Relaxed structures: CeS2

In CeS2, a fraction x of the Ce atoms was replaced by Sn. Every composition used one cell of 12 atoms with 4 of these sites, and the atoms and the lattice relaxed.

CeS2 (Fm-3m), relaxed in MS1 (VASP):
{"group": "Fm-3m", "cell": {"a": 6.56}, "sites": [["Ce", "4a", 0, 0, 0], ["S", "8c", 0.25, 0.25, 0.25]]}

Ce3SnS8 (Pm-3m), unstable to distortion according to a learned potential, relaxed in PBEsol (VASP):
{"group": "Pm-3m", "cell": {"a": 6.461}, "sites": [["Ce", "3c", 0, 0.5, 0.5], ["S", "8g", 0.2508, 0.2508, 0.2508], ["Sn", "1a", 0, 0, 0]]}

Ce3SnS8 (Pm-3m), unstable to distortion according to a learned potential, relaxed in MS1 (VASP):
{"group": "Pm-3m", "cell": {"a": 6.551}, "sites": [["Ce", "3c", 0, 0.5, 0.5], ["S", "8g", 0.2508, 0.2508, 0.2508], ["Sn", "1a", 0, 0, 0]]}

CeSnS4 (P4/mmm), relaxed in r2SCAN (VASP):
{"group": "P4/mmm", "cell": {"a": 4.54, "c": 6.688}, "sites": [["Ce", "1a", 0, 0, 0], ["S", "4i", 0, 0.5, 0.2525], ["Sn", "1d", 0.5, 0.5, 0.5]]}

CeSnS4 (P4/mmm), relaxed in PBEsol (VASP):
{"group": "P4/mmm", "cell": {"a": 4.461, "c": 6.718}, "sites": [["Ce", "1a", 0, 0, 0], ["S", "4i", 0, 0.5, 0.2497], ["Sn", "1d", 0.5, 0.5, 0.5]]}

CeSnS4 (P4/mmm), relaxed in MS1 (VASP):
{"group": "P4/mmm", "cell": {"a": 4.548, "c": 6.704}, "sites": [["Ce", "1a", 0, 0, 0], ["S", "4i", 0, 0.5, 0.2515], ["Sn", "1d", 0.5, 0.5, 0.5]]}

CeSn3S8 (Pm-3m), unstable to distortion according to a learned potential, relaxed in PBEsol (VASP):
{"group": "Pm-3m", "cell": {"a": 6.421}, "sites": [["Ce", "1a", 0, 0, 0], ["S", "8g", 0.2504, 0.2504, 0.2504], ["Sn", "3c", 0, 0.5, 0.5]]}

CeSn3S8 (Pm-3m), unstable to distortion according to a learned potential, relaxed in MS1 (VASP):
{"group": "Pm-3m", "cell": {"a": 6.484}, "sites": [["Ce", "1a", 0, 0, 0], ["S", "8g", 0.2516, 0.2516, 0.2516], ["Sn", "3c", 0, 0.5, 0.5]]}

SnS2 (Fm-3m), relaxed in r2SCAN (VASP):
{"group": "Fm-3m", "cell": {"a": 6.431}, "sites": [["S", "8c", 0.25, 0.25, 0.25], ["Sn", "4a", 0, 0, 0]]}

SnS2 (Fm-3m), relaxed in MS1 (VASP):
{"group": "Fm-3m", "cell": {"a": 6.441}, "sites": [["S", "8c", 0.25, 0.25, 0.25], ["Sn", "4a", 0, 0, 0]]}
